Relaxed structures: HfNbMn2

One point defect at a time was put into HfNbMn2: Nb vacancy; Hf vacancy; Mn-on-Hf antisite. The perfect cell has 32 atoms. Its lattice was held, and the atoms relaxed.

HfNbMn2 (Fm-3m), spin-polarized, relaxed in r2SCAN:
{"group": "Fm-3m", "cell": {"a": 6.194}, "sites": [["Hf", "4a", 0, 0, 0], ["Mn", "8c", 0.25, 0.25, 0.25], ["Nb", "4b", 0, 0, 0.5]]}

A neutral Nb vacancy in HfNbMn2 (Fm-3m), 32-atom cell, spin-polarized, relaxed in PBEsol:
{"group": "Fm-3m", "cell": {"a": 12.279}, "sites": [["Hf", "8c", 0.25, 0.25, 0.25], ["Hf", "24e", 0, 0, 0.2584], ["Mn", "32f", 0.124, 0.124, 0.124], ["Mn", "32f", 0.1291, 0.1291, 0.3709], ["Nb", "4a", 0, 0, 0], ["Nb", "24d", 0, 0.25, 0.25]]}

A neutral Nb vacancy in HfNbMn2 (Fm-3m), 32-atom cell, spin-polarized, relaxed in r2SCAN:
{"group": "Fm-3m", "cell": {"a": 12.389}, "sites": [["Hf", "8c", 0.25, 0.25, 0.25], ["Hf", "24e", 0, 0, 0.2512], ["Mn", "32f", 0.1251, 0.1251, 0.3749], ["Mn", "32f", 0.1252, 0.1252, 0.1252], ["Nb", "4a", 0, 0, 0], ["Nb", "24d", 0, 0.25, 0.25]]}

A neutral Hf vacancy in HfNbMn2 (Fm-3m), 32-atom cell, spin-polarized, relaxed in PBEsol:
{"group": "Fm-3m", "cell": {"a": 12.279}, "sites": [["Hf", "4b", 0, 0, 0.5], ["Hf", "24d", 0, 0.25, 0.25], ["Mn", "32f", 0.1232, 0.1232, 0.1232], ["Mn", "32f", 0.1257, 0.1257, 0.3743], ["Nb", "8c", 0.25, 0.25, 0.25], ["Nb", "24e", 0, 0, 0.2437]]}

A neutral Hf vacancy in HfNbMn2 (Fm-3m), 32-atom cell, spin-polarized, relaxed in r2SCAN:
{"group": "Fm-3m", "cell": {"a": 12.389}, "sites": [["Hf", "4b", 0, 0, 0.5], ["Hf", "24d", 0, 0.25, 0.25], ["Mn", "32f", 0.1205, 0.1205, 0.1205], ["Mn", "32f", 0.1264, 0.1264, 0.3736], ["Nb", "8c", 0.25, 0.25, 0.25], ["Nb", "24e", 0, 0, 0.2499]]}

A neutral Mn-on-Hf antisite in HfNbMn2 (Fm-3m), 32-atom cell, spin-polarized, relaxed in PBEsol:
{"group": "Fm-3m", "cell": {"a": 12.279}, "sites": [["Hf", "4b", 0, 0, 0.5], ["Hf", "24d", 0, 0.25, 0.25], ["Mn", "4a", 0, 0, 0], ["Mn", "32f", 0.1213, 0.1213, 0.1213], ["Mn", "32f", 0.1261, 0.1261, 0.3739], ["Nb", "8c", 0.25, 0.25, 0.25], ["Nb", "24e", 0, 0, 0.2456]]}

A neutral Mn-on-Hf antisite in HfNbMn2 (Fm-3m), 32-atom cell, spin-polarized, relaxed in r2SCAN (doubtful):
{"group": "Fm-3m", "cell": {"a": 12.389}, "sites": [["Hf", "4b", 0, 0, 0.5], ["Hf", "24d", 0, 0.25, 0.25], ["Mn", "4a", 0, 0, 0], ["Mn", "32f", 0.1245, 0.1245, 0.1245], ["Mn", "32f", 0.1257, 0.1257, 0.3743], ["Nb", "8c", 0.25, 0.25, 0.25], ["Nb", "24e", 0, 0, 0.2458]]}
